Relaxed structures: Tl2SnPbS3

In Tl2SnPbS3, every S atom was replaced by Se or Te. Each began in the structure of Tl2SnPbS3, and the atoms and the lattice relaxed within its symmetry.

Tl2SnPbS3 (Cm), relaxed in HSE06 (our DFT code):
{"group": "Cm", "cell": {"a": 13.902, "b": 4.141, "c": 7.017, "beta": 96.12}, "sites": [["Pb", "2a", 0.135, 0.5, 0.8774], ["S", "2a", 0.2276, 0.5, 0.224], ["S", "2a", 0.2734, 0, 0.7971], ["S", "2a", 0.49, 0.5, 0.9998], ["Sn", "2a", 0.3766, 0, 0.1224], ["Tl", "2a", 0.1127, 0, 0.3784], ["Tl", "2a", 0.3848, 0.5, 0.6008]]}

Tl2SnPbS3 (Cm), relaxed in LC-ωPBE+SOC (our DFT code) (doubtful: it relaxed to a cell whose proportions differ from the given one's by over 8%):
{"group": "Cm", "cell": {"a": 14.668, "b": 3.96, "c": 6.898, "beta": 98.05}, "sites": [["Pb", "2a", 0.1526, 0.5, 0.8797], ["S", "2a", 0.2108, 0.5, 0.2445], ["S", "2a", 0.2768, 0, 0.8145], ["S", "2a", 0.4823, 0.5, 0.9959], ["Sn", "2a", 0.3928, 0, 0.1194], ["Tl", "2a", 0.1057, 0, 0.3857], ["Tl", "2a", 0.379, 0.5, 0.5604]]}

Tl2SnPbS3 (Cm), relaxed in LDA (CP2K):
{"group": "Cm", "cell": {"a": 13.52, "b": 4.048, "c": 6.558, "beta": 95.12}, "sites": [["Pb", "2a", 0.1306, 0.5, 0.8622], ["S", "2a", 0.2284, 0.5, 0.2278], ["S", "2a", 0.2738, 0, 0.7827], ["S", "2a", 0.4936, 0.5, 0.004], ["Sn", "2a", 0.3724, 0, 0.1354], ["Tl", "2a", 0.1114, 0, 0.3965], ["Tl", "2a", 0.3898, 0.5, 0.5914]]}

Tl2SnPbSe3 (Cm), relaxed in PBEsol (our DFT code):
{"group": "Cm", "cell": {"a": 14.212, "b": 4.255, "c": 6.703, "beta": 93.59}, "sites": [["Pb", "2a", 0.1308, 0.5, 0.8613], ["Se", "2a", 0.2285, 0.5, 0.237], ["Se", "2a", 0.2751, 0, 0.7721], ["Se", "2a", 0.4944, 0.5, 0.005], ["Sn", "2a", 0.3694, 0, 0.1361], ["Tl", "2a", 0.1099, 0, 0.4044], ["Tl", "2a", 0.3919, 0.5, 0.5841]]}

Tl2SnPbSe3 (Cm), relaxed in HSE06 (our DFT code):
{"group": "Cm", "cell": {"a": 14.427, "b": 4.319, "c": 7.084, "beta": 94.59}, "sites": [["Pb", "2a", 0.1341, 0.5, 0.8791], ["Se", "2a", 0.2294, 0.5, 0.2337], ["Se", "2a", 0.273, 0, 0.7825], ["Se", "2a", 0.4926, 0.5, 0.0002], ["Sn", "2a", 0.3722, 0, 0.1216], ["Tl", "2a", 0.111, 0, 0.3884], ["Tl", "2a", 0.3877, 0.5, 0.5945]]}

Tl2SnPbSe3 (Cm), relaxed in LDA (CP2K):
{"group": "Cm", "cell": {"a": 14.041, "b": 4.209, "c": 6.618, "beta": 93.75}, "sites": [["Pb", "2a", 0.1321, 0.5, 0.8612], ["Se", "2a", 0.2278, 0.5, 0.2378], ["Se", "2a", 0.2744, 0, 0.7705], ["Se", "2a", 0.4948, 0.5, 0.0036], ["Sn", "2a", 0.3695, 0, 0.1374], ["Tl", "2a", 0.1078, 0, 0.4052], ["Tl", "2a", 0.3935, 0.5, 0.5844]]}

Tl2SnPbTe3 (Cm), relaxed in PBEsol (our DFT code):
{"group": "Cm", "cell": {"a": 15.059, "b": 4.534, "c": 6.84, "beta": 91.55}, "sites": [["Pb", "2a", 0.1336, 0.5, 0.8571], ["Sn", "2a", 0.3664, 0, 0.1415], ["Te", "2a", 0.2262, 0.5, 0.2497], ["Te", "2a", 0.2773, 0, 0.7586], ["Te", "2a", 0.495, 0.5, 0.0042], ["Tl", "2a", 0.1045, 0, 0.4179], ["Tl", "2a", 0.397, 0.5, 0.5709]]}

Tl2SnPbTe3 (Cm), relaxed in HSE06 (our DFT code):
{"group": "Cm", "cell": {"a": 15.275, "b": 4.61, "c": 7.286, "beta": 92.26}, "sites": [["Pb", "2a", 0.1353, 0.5, 0.8828], ["Sn", "2a", 0.3665, 0, 0.1188], ["Te", "2a", 0.2301, 0.5, 0.2469], ["Te", "2a", 0.2734, 0, 0.7643], ["Te", "2a", 0.4948, 0.5, 0.0008], ["Tl", "2a", 0.1064, 0, 0.3991], ["Tl", "2a", 0.3935, 0.5, 0.5873]]}

Tl2SnPbTe3 (Cm), relaxed in LC-ωPBE+SOC (our DFT code) (doubtful: it relaxed to a cell whose proportions differ from the given one's by over 8%):
{"group": "Cm", "cell": {"a": 16.082, "b": 4.421, "c": 7.011, "beta": 94.36}, "sites": [["Pb", "2a", 0.1571, 0.5, 0.8715], ["Sn", "2a", 0.3861, 0, 0.1312], ["Te", "2a", 0.2105, 0.5, 0.269], ["Te", "2a", 0.2798, 0, 0.7889], ["Te", "2a", 0.4847, 0.5, 0.9992], ["Tl", "2a", 0.0969, 0, 0.4088], ["Tl", "2a", 0.385, 0.5, 0.5314]]}

Tl2SnPbTe3 (Cm), relaxed in LDA (CP2K):
{"group": "Cm", "cell": {"a": 14.9, "b": 4.492, "c": 6.781, "beta": 91.73}, "sites": [["Pb", "2a", 0.1349, 0.5, 0.8572], ["Sn", "2a", 0.3665, 0, 0.142], ["Te", "2a", 0.225, 0.5, 0.25], ["Te", "2a", 0.277, 0, 0.7575], ["Te", "2a", 0.4957, 0.5, 0.0027], ["Tl", "2a", 0.1025, 0, 0.4189], ["Tl", "2a", 0.3985, 0.5, 0.5716]]}

Tl2SnPbSe3 (Cm), held on the lattice of Tl2SnPbS3, relaxed in r2SCAN (our DFT code):
{"group": "Cm", "cell": {"a": 13.86, "b": 4.136, "c": 6.925, "beta": 95.88}, "sites": [["Pb", "2a", 0.1275, 0.5, 0.8553], ["Se", "2a", 0.2273, 0.5, 0.2278], ["Se", "2a", 0.2763, 0, 0.7818], ["Se", "2a", 0.4945, 0.5, 0.0062], ["Sn", "2a", 0.3731, 0, 0.1409], ["Tl", "2a", 0.1094, 0, 0.4015], ["Tl", "2a", 0.3919, 0.5, 0.5864]]}

Tl2SnPbSe3 (Cm), held on the lattice of Tl2SnPbS3, relaxed in PBEsol (our DFT code):
{"group": "Cm", "cell": {"a": 13.677, "b": 4.08, "c": 6.658, "beta": 95.12}, "sites": [["Pb", "2a", 0.126, 0.5, 0.8431], ["Se", "2a", 0.2267, 0.5, 0.2307], ["Se", "2a", 0.2773, 0, 0.7765], ["Se", "2a", 0.495, 0.5, 0.0077], ["Sn", "2a", 0.3723, 0, 0.152], ["Tl", "2a", 0.1089, 0, 0.4087], ["Tl", "2a", 0.3937, 0.5, 0.5814]]}

Tl2SnPbSe3 (Cm), held on the lattice of Tl2SnPbS3, relaxed in HSE06 (our DFT code):
{"group": "Cm", "cell": {"a": 13.893, "b": 4.142, "c": 7.022, "beta": 96.12}, "sites": [["Pb", "2a", 0.1286, 0.5, 0.8612], ["Se", "2a", 0.2281, 0.5, 0.227], ["Se", "2a", 0.2756, 0, 0.7843], ["Se", "2a", 0.4941, 0.5, 0.0043], ["Sn", "2a", 0.3736, 0, 0.1372], ["Tl", "2a", 0.1097, 0, 0.3961], ["Tl", "2a", 0.3904, 0.5, 0.5899]]}

Tl2SnPbSe3 (Cm), held on the lattice of Tl2SnPbS3, relaxed in LDA (CP2K):
{"group": "Cm", "cell": {"a": 13.526, "b": 4.043, "c": 6.562, "beta": 95.13}, "sites": [["Pb", "2a", 0.1276, 0.5, 0.8453], ["Se", "2a", 0.2265, 0.5, 0.2324], ["Se", "2a", 0.2763, 0, 0.7734], ["Se", "2a", 0.4955, 0.5, 0.0057], ["Sn", "2a", 0.3719, 0, 0.1514], ["Tl", "2a", 0.1068, 0, 0.41], ["Tl", "2a", 0.3954, 0.5, 0.5817]]}
